Computed properties of RbZnBi (P4/nmm)

RbZnBi was modelled from KMgBi (P4/nmm) by replacing Mg by Zn, then replacing K by Rb.

Method
We optimised the atoms and lattice with plane-wave r2SCAN in VASP, keeping the symmetry. For comparison we relaxed it with PBEsol (VASP) and the machine-learned potential PET-MAD-S 1.6.

Computing times, on virtual CPUs of a shared Intel Xeon server
Method | k-points | One run
r2SCAN (VASP) | 9×9×5 | 6 min on 2 CPUs
PBEsol (VASP) | 9×9×5 | 2.4 min on 1 CPU
HSE06 (VASP) | 5×5×3 | 3.9 min on 12 CPUs
PET-MAD-S 1.6 | n/a | under 1 s on 1 CPU
One run is the wall time to compute the 6-atom cell from scratch, at fixed geometry with those k-points, plus any analysis of its bands, orbitals and charges, which differs between methods.

Structure
The crystal is tetragonal (P4/nmm). Its primitive cell in extended XYZ format, in Å:
6
Lattice="4.8384 0 0 0 4.8384 0 0 0 8.497" pbc="T T T"
Zn 0 0 0
Zn 2.419 2.419 0
Rb 0 2.419 2.833
Rb 2.419 0 5.664
Bi 0 2.419 6.93
Bi 2.419 0 1.567

Properties
Property | r2SCAN | PBEsol | PET-MAD-S 1.6
Formation energy (eV/atom) | −0.336 | −0.241 | −0.361
Volume per atom (Å³) | 33.15 | 32.16 | 33.12
Bulk modulus (GPa) | n/a | 19 | 19
Shear modulus (GPa) | n/a | 10 | 12
Debye temperature from elasticity (K) | n/a | 134 | 144
Highest TO phonon at Γ (cm⁻¹) | n/a | 151 | 152

It has no band gap in r2SCAN.

Stability
At 0 K, PBEsol finds no imaginary vibration at the zone centre, though local-orbital LDA in the program SIESTA finds a vibration that is very soft or unstable.